Relaxed structures: Ga16As11SeSb4

A second Se atom was put on As sites at different distances from the first, in Se-doped Ga4As3Sb. All runs used one cell of 32 atoms, in which the atoms and the lattice relaxed.

Ga16As11SeSb4 (P1), relaxed in r2SCAN:
32
Lattice="5.8117 -5.8282 5.8061 5.7993 5.8157 5.806 -5.8137 5.8282 5.808" pbc="T T T"
Ga 1.5 2.832 2.997
As 2.838 -1.453 4.336
As 0 1.422 4.36
As 2.966 4.349 4.35
Ga 4.35 -2.929 5.646
Ga -1.504 2.841 5.713
Ga 1.425 0.008 5.809
Ga 4.301 2.967 5.907
As 5.807 4.392 7.242
Sb 5.805 -1.494 7.273
As 2.851 1.456 7.267
Sb -0.004 4.329 7.271
As -2.963 7.285 7.268
Ga 7.306 2.97 8.595
Ga 4.214 0.006 8.71
Ga -1.601 5.828 8.704
Ga 1.496 2.828 8.807
Ga 4.44 5.736 8.772
As 2.866 -1.448 10.168
As -0.005 1.401 10.159
Sb 5.803 1.505 10.156
As 2.935 4.344 10.182
Sb -0.013 7.297 10.17
Ga 7.354 -0.057 11.549
Ga 1.423 0.008 11.621
Ga 1.584 5.819 11.619
Ga 4.3 2.969 11.723
Se 8.757 1.448 13.057
As 5.79 4.418 13.051
As 2.944 7.278 13.057
Ga 7.234 3.048 14.48
Ga 4.371 5.823 14.505

Ga16As11SeSb4 (P1), relaxed in PBEsol:
32
Lattice="5.7982 -5.814 5.7937 5.7868 5.8022 5.7932 -5.8001 5.8136 5.7952" pbc="T T T"
Ga 1.498 2.827 2.991
As 2.829 -1.451 4.329
As 2.962 4.338 4.339
As 0 1.421 4.35
Ga 4.338 -2.924 5.638
Ga -1.5 2.835 5.701
Ga 1.421 0.008 5.795
Ga 4.292 2.959 5.894
As 2.843 1.453 7.249
As 5.794 4.382 7.224
As -2.956 7.267 7.25
Sb 5.793 -1.489 7.259
Sb -0.004 4.319 7.257
Ga 7.289 2.963 8.575
Ga 4.204 0.007 8.692
Ga 4.426 5.727 8.749
Ga -1.599 5.813 8.685
Ga 1.492 2.821 8.789
As 2.861 -1.445 10.147
As -0.005 1.396 10.137
Sb 5.79 1.502 10.134
Sb -0.013 7.277 10.148
As 2.928 4.333 10.157
Ga 7.34 -0.054 11.528
Ga 1.421 0.006 11.594
Ga 1.582 5.804 11.594
Ga 4.29 2.962 11.697
Se 8.738 1.446 13.033
As 5.779 4.406 13.021
As 2.939 7.261 13.031
Ga 7.223 3.034 14.445
Ga 4.363 5.808 14.474

Ga8As5SeSb2 (P1), close pair, relaxed in r2SCAN:
32
Lattice="5.8699 -5.8955 5.8294 5.8131 5.8232 5.8138 -5.8597 5.88 5.8036" pbc="T T T"
Ga 1.497 2.849 3.005
As 2.865 -1.459 4.351
As 0.012 1.414 4.357
As -2.966 4.392 4.357
As 2.967 4.378 4.363
Ga 4.377 -2.958 5.656
Ga -1.496 2.851 5.706
Ga 1.428 0 5.816
Ga 4.264 2.909 5.873
Sb 5.848 -1.542 7.3
As 2.857 1.434 7.307
Sb -0.01 4.346 7.286
Se 5.847 4.383 7.267
As -2.987 7.336 7.302
Ga 7.419 2.892 8.64
Ga 4.245 -0.033 8.728
Ga -1.615 5.86 8.713
Ga 1.487 2.824 8.832
Ga 4.35 5.798 8.792
As -0.018 1.39 10.188
Sb 5.824 1.481 10.179
As 2.936 4.314 10.216
Sb -0.003 7.334 10.173
Ga 7.397 -0.088 11.575
Ga 1.518 0.038 11.591
Ga 1.583 5.82 11.636
Ga 4.316 2.959 11.755
Se 8.785 1.446 13.055
As 5.808 4.417 13.073
As 2.973 7.276 13.056
Ga 7.271 3.044 14.475
Ga 4.392 5.817 14.524

Ga8As5SeSb2 (P1), close pair, relaxed in PBEsol:
32
Lattice="5.855 -5.8811 5.8097 5.7957 5.8057 5.7936 -5.8426 5.865 5.7812" pbc="T T T"
Ga 1.496 2.843 2.994
As 2.856 -1.457 4.342
As 0.013 1.412 4.34
As -2.959 4.378 4.347
Ga 4.361 -2.956 5.638
Ga -1.495 2.842 5.681
Ga 1.427 0.002 5.793
Ga 4.253 2.903 5.851
Se 5.825 4.374 7.242
Sb 5.833 -1.539 7.273
As 2.85 1.429 7.278
Sb -0.011 4.331 7.259
As -2.976 7.319 7.271
Ga 7.395 2.886 8.61
Ga 4.231 -0.036 8.698
Ga -1.612 5.843 8.682
Ga 1.482 2.812 8.799
Ga 4.339 5.785 8.761
Sb 5.808 1.474 10.144
Sb -0.002 7.312 10.136
As 8.813 -1.515 10.154
As -0.018 1.384 10.151
As 2.928 4.303 10.172
Ga 7.382 -0.086 11.54
Ga 1.515 0.04 11.549
Ga 1.583 5.807 11.591
Ga 4.304 2.951 11.709
Se 8.769 1.431 13.027
As 5.794 4.402 13.024
As 2.966 7.256 13.014
Ga 7.257 3.027 14.421
Ga 4.379 5.799 14.471

Ga8As5SeSb2 (C2), far pair, relaxed in r2SCAN:
{"group": "C2", "cell": {"a": 16.455, "b": 11.721, "c": 11.605, "beta": 134.81}, "sites": [["As", "2a", 0, 0.0025, 0], ["As", "2b", 0, 0.5062, 0.5], ["As", "4c", 0.0013, 0.7505, 0.2555], ["As", "4c", 0.2492, 0.4994, 0.5015], ["As", "4c", 0.2492, 0.9998, 0.0063], ["As", "4c", 0.2498, 0.7455, 0.7499], ["Ga", "4c", 0.1149, 0.8804, 0.9854], ["Ga", "4c", 0.1201, 0.3869, 0.4948], ["Ga", "4c", 0.1239, 0.6264, 0.7472], ["Ga", "4c", 0.1246, 0.6254, 0.2616], ["Ga", "4c", 0.129, 0.1192, 0.2484], ["Ga", "4c", 0.1298, 0.1212, 0.7641], ["Ga", "4c", 0.1337, 0.8677, 0.5044], ["Ga", "4c", 0.1389, 0.3728, 0.012], ["Sb", "2a", 0, 0.4966, 0], ["Sb", "2b", 0, 0.9963, 0.5], ["Sb", "4c", 0.2494, 0.7539, 0.2494], ["Se", "4c", 0.0022, 0.2504, 0.7567]]}

Ga8As5SeSb2 (started in C2), far pair, relaxed in PBEsol:
32
Lattice="5.7868 -5.8457 5.8208 5.7858 5.8447 5.8209 -5.7888 5.8457 5.8229" pbc="T T T"
Ga 1.47 2.897 3.069
As 2.807 -1.465 4.36
As 0.001 1.409 4.368
As -2.918 4.377 4.361
As 2.979 4.38 4.372
Ga 4.315 -2.949 5.663
Ga -1.495 2.838 5.72
Ga 1.425 0.016 5.833
Ga -4.404 5.781 5.776
Ga 4.286 2.985 5.937
Sb 5.786 -1.5 7.276
As 2.842 1.468 7.289
Sb -0.002 4.34 7.277
As 5.786 4.412 7.276
Se -2.947 7.312 7.295
Ga 7.285 2.986 8.615
Ga 4.2 0.005 8.727
Ga 1.491 2.838 8.834
Ga -1.561 5.802 8.785
Ga 4.401 5.779 8.778
As -0.004 1.409 10.186
Sb 5.787 1.504 10.179
As 2.914 4.376 10.194
Sb -0.003 7.35 10.196
Ga 7.345 -0.044 11.591
Ga 1.584 5.851 11.649
Ga 4.331 3.056 11.7
Se 8.73 1.466 13.082
As 5.784 4.454 13.098
As 2.941 7.313 13.087
Ga 7.238 3.057 14.496
Ga 4.358 5.86 14.542
